Relaxed structures: KI

In KI, every K atom was replaced by Rb, Cs or Tl. Each began in the structure of KI, and the atoms and the lattice relaxed within its symmetry.

KI (Pm-3m), relaxed in PBE (Quantum ESPRESSO):
{"group": "Pm-3m", "cell": {"a": 4.327}, "sites": [["I", "1b", 0.5, 0.5, 0.5], ["K", "1a", 0, 0, 0]]}

RbI (Pm-3m), relaxed in PBE (Quantum ESPRESSO):
{"group": "Pm-3m", "cell": {"a": 4.487}, "sites": [["I", "1b", 0.5, 0.5, 0.5], ["Rb", "1a", 0, 0, 0]]}

RbI (Pm-3m), held on the lattice of KI, relaxed in PBE (Quantum ESPRESSO):
{"group": "Pm-3m", "cell": {"a": 4.327}, "sites": [["I", "1b", 0.5, 0.5, 0.5], ["Rb", "1a", 0, 0, 0]]}
